Relaxed structures: YCuAl2

One point defect at a time was put into YCuAl2: Al vacancy; Y vacancy (20-fold site); O interstitial. The perfect cell has 36 atoms. Its lattice was held, and the atoms relaxed.

YCuAl2 (C2/m), relaxed in r2SCAN+rVV10:
{"group": "C2/m", "cell": {"a": 9.407, "b": 5.431, "c": 8.919, "beta": 110.58}, "sites": [["Al", "4i", 0.0808, 0.5, 0.2409], ["Al", "8j", 0.1702, 0.249, 0.7593], ["Cu", "2d", 0, 0.5, 0.5], ["Cu", "4i", 0.1654, 0.5, 0.9964], ["Y", "2a", 0, 0, 0], ["Y", "4i", 0.1422, 0, 0.4272]]}

A neutral Al vacancy in YCuAl2 (C2/m), 36-atom cell, relaxed in r2SCAN:
35
Lattice="0 -3.1439 8.3689 8.168 4.7158 0 -8.168 4.7158 0" pbc="T T T"
Y -0.013 0.014 0
Cu -5.392 3.127 0.011
Cu -0.029 3.136 0.034
Cu 5.414 3.181 0.027
Y -2.708 4.749 0.03
Y 2.696 4.684 0.019
Al -4.079 2.354 2.014
Al -1.379 2.364 2.024
Al 1.361 2.354 2.026
Al 4.075 2.362 2.021
Al -5.458 4.721 2.015
Al 0.007 4.716 2.013
Al 5.432 4.724 2.025
Al -1.344 7.067 1.978
Al 1.367 7.069 2
Y -0.025 -0.009 3.575
Y -2.727 4.748 3.582
Y 2.711 4.716 3.57
Cu 5.554 3.086 4.098
Cu -5.435 3.149 4.186
Cu -0.01 3.132 4.196
Y -2.718 1.578 4.787
Y 2.719 1.567 4.79
Y 0.038 6.265 4.797
Al -1.396 -0.796 6.345
Al 5.432 1.616 6.342
Al 1.339 -0.805 6.357
Al -5.429 1.544 6.388
Al -0.006 1.561 6.365
Al -4.081 3.939 6.36
Al 1.394 3.932 6.395
Al -1.358 3.958 6.361
Cu -5.44 3.136 8.347
Cu 0.011 3.139 8.343
Cu 5.401 3.169 8.32

A neutral Al vacancy in YCuAl2 (C2/m), 36-atom cell, relaxed in PBEsol:
35
Lattice="0 -3.1305 8.2957 8.1329 4.6955 -0.0001 -8.1331 4.6959 0.0001" pbc="T T T"
Y -0.018 0.016 -0.001
Cu -5.333 3.092 0.003
Cu -0.032 3.126 0.032
Cu 5.385 3.171 0.025
Y -2.69 4.735 0.029
Y 2.68 4.657 0.02
Al -4.06 2.344 2.022
Al 1.356 2.341 2.013
Al 4.058 2.349 2.013
Al -1.374 2.352 2.012
Al -5.432 4.699 1.999
Al 0.007 4.697 2.009
Al 5.41 4.707 2.012
Al -1.336 7.039 1.965
Al 1.362 7.039 1.987
Y -0.022 -0.01 3.539
Y -2.711 4.728 3.547
Y 2.701 4.691 3.541
Cu 5.52 3.079 4.075
Cu -5.414 3.132 4.151
Cu -0.006 3.121 4.161
Y -2.705 1.57 4.749
Y 2.708 1.56 4.751
Y 0.035 6.24 4.764
Al -1.4 -0.786 6.283
Al 1.33 -0.803 6.293
Al -5.398 1.53 6.323
Al -0.007 1.554 6.296
Al 5.398 1.615 6.279
Al -4.063 3.923 6.291
Al -1.352 3.944 6.301
Al 1.397 3.912 6.33
Cu 5.339 3.178 8.241
Cu -5.413 3.12 8.269
Cu 0.019 3.121 8.268

A neutral Al vacancy in YCuAl2 (C2/m), 36-atom cell, relaxed in r2SCAN+rVV10:
35
Lattice="0 -3.1355 8.35 8.1463 4.7033 0 -8.1463 4.7033 0" pbc="T T T"
Y -0.014 0.014 0
Cu -5.368 3.112 0.009
Cu -0.028 3.129 0.033
Cu 5.4 3.172 0.026
Y -2.7 4.736 0.029
Y 2.689 4.671 0.019
Al -4.068 2.348 2.014
Al 1.357 2.348 2.021
Al -1.376 2.358 2.019
Al 4.064 2.356 2.016
Al -5.444 4.708 2.009
Al 0.007 4.703 2.01
Al 5.418 4.712 2.018
Al -1.34 7.049 1.975
Al 1.364 7.051 1.995
Y -0.025 -0.009 3.569
Y -2.719 4.735 3.576
Y 2.706 4.701 3.566
Cu 5.535 3.08 4.091
Cu -5.422 3.141 4.177
Cu -0.009 3.124 4.187
Y -2.711 1.571 4.776
Y 2.713 1.565 4.779
Y 0.038 6.248 4.785
Al -1.396 -0.793 6.331
Al 1.335 -0.803 6.342
Al -0.006 1.557 6.349
Al 5.415 1.614 6.328
Al -4.07 3.928 6.344
Al -1.354 3.948 6.346
Al -5.412 1.537 6.374
Al 1.393 3.92 6.381
Cu -5.425 3.129 8.328
Cu 0.011 3.129 8.324
Cu 5.377 3.166 8.299

A neutral Y vacancy (20-fold site) in YCuAl2 (C2/m), 36-atom cell, relaxed in r2SCAN:
{"group": "C2/m", "cell": {"a": 9.432, "b": 16.336, "c": 8.94, "beta": 110.59}, "sites": [["Al", "4i", 0.0778, 0.5, 0.2328], ["Al", "8j", 0.0815, 0.169, 0.2421], ["Al", "8j", 0.1657, 0.4149, 0.7581], ["Al", "8j", 0.1734, 0.084, 0.7549], ["Al", "8j", 0.1734, 0.25, 0.7696], ["Cu", "2d", 0, 0.5, 0.5], ["Cu", "4h", 0, 0.1663, 0.5], ["Cu", "4i", 0.1867, 0.5, 0.998], ["Cu", "8j", 0.1554, 0.1559, 0.9958], ["Y", "4g", 0, 0.3331, 0], ["Y", "4i", 0.1383, 0, 0.4161], ["Y", "8j", 0.1437, 0.3333, 0.4308]]}

A neutral Y vacancy (20-fold site) in YCuAl2 (C2/m), 36-atom cell, relaxed in PBEsol:
{"group": "C2/m", "cell": {"a": 9.391, "b": 16.266, "c": 8.867, "beta": 110.68}, "sites": [["Al", "4i", 0.0773, 0.5, 0.2314], ["Al", "8j", 0.0823, 0.1692, 0.2442], ["Al", "8j", 0.1647, 0.4148, 0.756], ["Al", "8j", 0.1731, 0.084, 0.7526], ["Al", "8j", 0.1738, 0.25, 0.7707], ["Cu", "2d", 0, 0.5, 0.5], ["Cu", "4h", 0, 0.1669, 0.5], ["Cu", "4i", 0.19, 0.5, 0.9981], ["Cu", "8j", 0.1538, 0.1542, 0.9957], ["Y", "4g", 0, 0.3332, 0], ["Y", "4i", 0.1378, 0, 0.4148], ["Y", "8j", 0.1434, 0.3333, 0.4303]]}

A neutral Y vacancy (20-fold site) in YCuAl2 (C2/m), 36-atom cell, relaxed in r2SCAN+rVV10:
{"group": "C2/m", "cell": {"a": 9.407, "b": 16.293, "c": 8.919, "beta": 110.58}, "sites": [["Al", "4i", 0.0776, 0.5, 0.2323], ["Al", "8j", 0.0815, 0.169, 0.2423], ["Al", "8j", 0.1655, 0.4149, 0.7578], ["Al", "8j", 0.1733, 0.084, 0.7546], ["Al", "8j", 0.1736, 0.2499, 0.7703], ["Cu", "2d", 0, 0.5, 0.5], ["Cu", "4h", 0, 0.1663, 0.5], ["Cu", "4i", 0.1879, 0.5, 0.9981], ["Cu", "8j", 0.1548, 0.1552, 0.9959], ["Y", "4g", 0, 0.3331, 0], ["Y", "4i", 0.1384, 0, 0.4161], ["Y", "8j", 0.1436, 0.3332, 0.431]]}

A neutral O interstitial in YCuAl2 (C2/m), 36-atom cell, relaxed in r2SCAN:
37
Lattice="0 -3.1439 8.3689 8.168 4.7158 0 -8.168 4.7158 0" pbc="T T T"
Cu -0.019 3.05 0.037
Cu 5.342 3.184 0.04
Y -2.738 4.709 0.004
Cu 2.699 7.84 0.014
O -1.631 5.354 1.899
Al -1.362 2.21 2.039
Al 1.316 2.296 2.036
Al -4.107 2.353 2.016
Al 3.951 2.438 2.042
Al -5.467 4.702 2.013
Al 0.083 4.66 1.952
Al 5.369 4.714 2.039
Al 1.335 7.064 2.021
Al -1.37 7.183 1.95
Y -0.021 -0.059 3.598
Y -2.784 4.676 3.619
Y 2.667 4.744 3.588
Cu -5.472 3.14 4.206
Cu -0.053 3.14 4.16
Cu 5.421 3.104 4.163
Y -2.729 1.562 4.8
Y 2.686 1.565 4.787
Y -0.026 6.275 4.827
Al -5.466 1.556 6.349
Al 1.367 3.929 6.275
Al 4.06 3.918 6.327
Al -1.389 -0.791 6.352
Al 1.327 -0.799 6.355
Al -0.026 1.556 6.377
Al 5.414 1.556 6.354
Al -4.114 3.91 6.367
Al -1.394 3.925 6.393
Y 2.682 1.577 8.34
Cu -5.474 3.128 8.346
Cu 5.414 3.141 8.342
Cu 0.164 3.232 8.268
Y -0.025 6.25 8.352

A neutral O interstitial in YCuAl2 (C2/m), 36-atom cell, relaxed in PBEsol:
37
Lattice="0 -3.1305 8.2957 8.1329 4.6955 -0.0001 -8.1331 4.6959 0.0001" pbc="T T T"
Cu -0.011 3.03 0.035
Cu 5.315 3.179 0.04
Cu 2.68 7.8 0.016
Al 0.092 4.646 1.94
O -1.651 5.314 1.856
Al -1.355 7.155 1.938
Al -1.357 2.207 2.03
Al -4.087 2.346 2.008
Al 1.312 2.283 2.034
Al 3.939 2.423 2.036
Al -5.441 4.684 2.004
Al 5.343 4.698 2.034
Al 1.33 7.036 2.023
Y -0.022 -0.056 3.565
Y -2.765 4.659 3.589
Y 2.658 4.723 3.554
Cu -0.057 3.13 4.127
Cu 5.4 3.086 4.127
Cu -5.448 3.127 4.166
Y 2.676 1.557 4.749
Y -2.718 1.555 4.76
Y -0.026 6.249 4.791
Al 1.362 3.911 6.206
Al -1.383 -0.785 6.286
Al 1.321 -0.796 6.287
Al -5.445 1.548 6.286
Al -0.026 1.548 6.315
Al 5.391 1.55 6.29
Al -4.096 3.894 6.303
Al -1.388 3.908 6.335
Al 4.04 3.901 6.263
Cu 0.171 3.222 8.202
Y -2.736 1.554 8.287
Y 2.671 1.569 8.268
Cu -5.455 3.119 8.275
Cu 5.391 3.126 8.269
Y -0.024 6.226 8.279

A neutral O interstitial in YCuAl2 (C2/m), 36-atom cell, relaxed in r2SCAN+rVV10:
37
Lattice="0 -3.1355 8.35 8.1463 4.7033 0 -8.1463 4.7033 0" pbc="T T T"
Cu -0.019 3.043 0.036
Cu 5.329 3.175 0.04
Y -2.731 4.696 0.004
Cu 2.692 7.819 0.014
Al 0.086 4.649 1.948
O -1.628 5.339 1.898
Al -1.364 7.166 1.946
Al -1.358 2.207 2.035
Al -4.095 2.347 2.012
Al 1.314 2.291 2.032
Al 3.943 2.43 2.039
Al -5.452 4.69 2.009
Al 5.355 4.702 2.035
Al 1.333 7.046 2.017
Y -0.02 -0.057 3.591
Y -2.778 4.662 3.614
Y 2.661 4.731 3.581
Cu -5.458 3.131 4.196
Cu -0.053 3.131 4.152
Cu 5.406 3.096 4.155
Y -2.722 1.558 4.787
Y 2.679 1.561 4.775
Y -0.028 6.257 4.81
Al -1.385 -0.789 6.337
Al 1.323 -0.798 6.34
Al -5.452 1.552 6.333
Al 5.399 1.552 6.34
Al 1.362 3.918 6.261
Al 4.049 3.907 6.313
Al -0.026 1.551 6.362
Al -4.104 3.9 6.352
Al -1.391 3.914 6.379
Y 2.675 1.573 8.322
Cu -5.46 3.119 8.327
Cu 5.4 3.134 8.323
Cu 0.16 3.222 8.251
Y -0.025 6.235 8.332
